Monoclinic K2ScSbTeS3 from first principles

K2ScSbTeS3 was derived from K2ScSbTe4 (P2/m) by replacing 75% of the Te by S in an ordered pattern.

Method
Structure relaxed by r2SCAN in our DFT code. Also run on that structure: the hybrid HSE06 (our DFT code). Relaxed separately: PBEsol (our DFT code).

Computing times, on virtual CPUs of a shared AMD EPYC server
Method | k-points | One run
r2SCAN (our DFT code) | 4×6×3 | 64 s on 1 CPU
PBEsol (our DFT code) | 4×6×3 | 58 s on 1 CPU
r2SCAN+rVV10 (VASP) | 4×6×3 | not given
HLE17 (VASP) | 4×6×3 | not given
HSE06 (our DFT code) | 2×4×2 | 59 s on 1 CPU
One run is the wall time to compute the 8-atom cell from scratch, at fixed geometry with those k-points, plus any analysis of its bands, orbitals and charges, which differs between methods.

Spin-orbit coupling is left out of the properties listed below, though the crystal holds Sb and Te. The formation energy's elemental references include the S8 molecule.

Structure
The crystal is monoclinic (Pm). Its primitive cell in JSON:
{"lattice_angstrom": [[7.1112, 0.0, -0.0711], [0.0, 4.0479, 0.0], [-2.3871, 0.0, 7.5517]], "species": ["K", "K", "Sc", "Sb", "Te", "S", "S", "S"], "fractional": [[0.9798, 0.0, 0.9992], [0.5126, 0.5, 0.042], [0.9882, 0.5, 0.4749], [0.5019, 0.0, 0.4943], [0.2415, 0.0, 0.7147], [0.7913, 0.0, 0.3026], [0.2412, 0.5, 0.2984], [0.7435, 0.5, 0.674]]}

Properties
Band gap (eV): r2SCAN gives 1.58, HSE06 gives 1.90, PBEsol gives 1.30
Formation energy (eV/atom): r2SCAN gives −1.300, PBEsol gives −1.145
Volume per atom (Å³): r2SCAN gives 27.09, PBEsol gives 26.24
Bulk modulus (GPa): PBEsol gives 39

In r2SCAN the gap is indirect; the valence edge is mainly S p and Te p; the conduction edge is mainly Sb p.

Stability
At 0 K, r2SCAN finds it unstable, with imaginary vibration at the zone centre (down to 49i cm⁻¹), though PBEsol finds no imaginary vibration at the zone centre. Its r2SCAN energy of mixing from K2ScSbTe4 and K2ScSbS4 in the P2/m structure is +40 meV/atom.